Relaxed structures: AgNbS3

The Ag and Nb atoms of AgNbS3 were arranged in different patterns on the sites that they share. All patterns used one cell of 20 atoms with 8 of these sites, and the atoms and the lattice relaxed.

AgNbS3 (R3), R3 order with 75% unlike pairs, relaxed in PBEsol:
{"group": "R3", "cell": {"a": 6.342, "c": 17.194}, "sites": [["Ag", "3a", 0, 0, 0.5015], ["Ag", "3a", 0, 0, 0.6794], ["Nb", "3a", 0, 0, 0.1721], ["Nb", "3a", 0, 0, 0.9935], ["S", "9b", 0.0271, 0.3381, 0.9334], ["S", "9b", 0.0291, 0.672, 0.7654]]}
